Relaxed structures: ZrTiSi4

One point defect at a time was put into ZrTiSi4: Si vacancy (site 2 of 4); Si vacancy (site 4 of 4). The perfect cell has 30 atoms. Its lattice was held, and the atoms relaxed.

ZrTiSi4 (Amm2), relaxed in r2SCAN:
{"group": "Amm2", "cell": {"a": 3.614, "b": 3.604, "c": 14.259}, "sites": [["Si", "2a", 0, 0, 0.2573], ["Si", "2a", 0, 0, 0.5455], ["Si", "2b", 0.5, 0, 0.4365], ["Si", "2b", 0.5, 0, 0.7572], ["Ti", "2a", 0, 0, 0.8968], ["Zr", "2b", 0.5, 0, 0.1067]]}

A neutral Si vacancy (site 2 of 4) in ZrTiSi4 (Amm2), 30-atom cell, relaxed in r2SCAN:
29
Lattice="-3.6135 7.209 0 -7.2271 -3.6045 0 3.6135 1.8022 7.1295" pbc="T T T"
Si -7.225 -1.839 0.62
Si -3.612 -1.795 0.595
Si -7.229 1.795 0.595
Si -3.616 1.839 0.62
Zr -5.42 0 1.497
Zr -1.818 0.018 1.497
Zr -8.999 3.614 1.491
Zr -5.455 3.595 1.491
Zr -1.796 3.586 1.497
Si -3.626 3.632 3.638
Si -3.601 7.181 3.638
Si -5.416 -1.818 3.665
Si -3.613 0.008 3.652
Si -5.425 1.818 3.665
Si -1.807 1.802 3.654
Si -7.227 3.604 3.673
Si -0.001 3.597 3.652
Si -5.409 5.4 3.657
Si -1.818 5.414 3.657
Ti -3.614 -1.769 5.641
Ti 0.001 5.373 5.641
Ti -3.632 1.812 5.651
Ti 0.018 1.792 5.651
Ti -3.614 5.407 5.662
Si -1.811 0.01 6.183
Si -1.803 3.594 6.183
Si 1.807 3.604 6.199
Si -5.602 3.604 6.497
Si -1.625 7.209 6.497

A neutral Si vacancy (site 2 of 4) in ZrTiSi4 (Amm2), 30-atom cell, relaxed in PBEsol:
29
Lattice="-3.607 7.1859 0 -7.2139 -3.593 0 3.607 1.7965 7.0022" pbc="T T T"
Si -7.215 -1.825 0.648
Si -3.605 -1.795 0.633
Si -7.216 1.795 0.633
Si -3.606 1.825 0.648
Zr -9 3.597 1.448
Zr -5.428 3.589 1.448
Zr -5.41 0 1.456
Zr -1.807 0.009 1.455
Zr -1.8 3.584 1.455
Si -5.407 -1.813 3.596
Si -3.605 0.007 3.579
Si -5.414 1.813 3.596
Si -1.803 1.796 3.584
Si -7.214 3.593 3.597
Si -3.617 3.62 3.572
Si -0.002 3.586 3.579
Si -5.4 5.382 3.593
Si -1.814 5.397 3.593
Si -3.596 7.159 3.572
Ti -3.61 -1.762 5.549
Ti 0.003 5.355 5.549
Ti -3.624 1.807 5.566
Ti 0.017 1.786 5.566
Ti -3.607 5.389 5.582
Si -1.806 0.009 6.059
Si -1.801 3.584 6.059
Si 1.803 3.593 6.069
Si -5.578 3.594 6.339
Si -1.636 7.185 6.339

A neutral Si vacancy (site 4 of 4) in ZrTiSi4 (Amm2), 30-atom cell, relaxed in r2SCAN:
29
Lattice="-3.6135 7.209 0 -7.2271 -3.6045 0 3.6135 1.8022 7.1295" pbc="T T T"
Si -3.614 -1.802 0.607
Si -7.213 -1.833 0.685
Si -7.22 1.794 0.654
Si -3.62 1.811 0.654
Si -3.628 5.438 0.685
Zr -5.415 0.001 1.505
Zr -1.848 0.001 1.49
Zr -8.993 3.604 1.49
Zr -5.425 3.604 1.505
Zr -1.807 3.604 1.503
Si -5.455 -1.823 3.692
Si -3.625 -0.038 3.671
Si -5.42 1.802 3.684
Si -1.788 1.767 3.686
Si -7.216 3.642 3.671
Si -3.581 3.596 3.665
Si -0.032 3.613 3.665
Si -5.386 5.427 3.692
Si -1.826 5.442 3.686
Ti -3.614 -1.802 5.672
Ti -3.625 1.811 5.668
Ti -0.007 1.85 5.665
Ti -3.606 5.359 5.665
Ti 0.011 5.398 5.668
Si -1.804 -0.004 6.163
Si -1.807 3.604 6.216
Si -1.809 7.213 6.163
Si -5.432 3.608 6.256
Si 1.818 3.601 6.256
